Relaxed structures: LaBiFe2O6

In LaBiFe2O6, the spins of the Fe atoms were started parallel, alternating in sign from one plane of Fe to the next, or absent. The atoms, the lattice and the sizes of the moments relaxed in each state.

LaBiFe2O6 (R32), spins ferromagnetic, unstable to distortion according to a learned potential, relaxed in PBEsol (VASP):
{"group": "R32", "cell": {"a": 5.455, "c": 12.996}, "sites": [["Bi", "3a", 0, 0, 0], ["Fe", "6c", 0, 0, 0.2493], ["La", "3b", 0, 0, 0.5], ["O", "9d", 0, 0.4348, 0], ["O", "9e", 0, 0.5543, 0.5]]}

LaBiFe2O6 (started in R32), spins alternating (0001) planes, relaxed in PBEsol (VASP):
{"group": "R3", "cell": {"a": 5.551, "c": 13.214}, "sites": [["Bi", "3a", 0, 0, 0.0005], ["Fe", "3a", 0, 0, 0.2494], ["Fe", "3a", 0, 0, 0.7508], ["La", "3a", 0, 0, 0.5002], ["O", "9b", 0.0852, 0.3334, 0.3332], ["O", "9b", 0.094, 0.7603, 0.8331]]}

LaBiFe2O6 (R32), no spin, relaxed in PBEsol (VASP):
{"group": "R32", "cell": {"a": 5.412, "c": 12.758}, "sites": [["Bi", "3a", 0, 0, 0], ["Fe", "6c", 0, 0, 0.2497], ["La", "3b", 0, 0, 0.5], ["O", "9d", 0, 0.4296, 0], ["O", "9e", 0, 0.5627, 0.5]]}
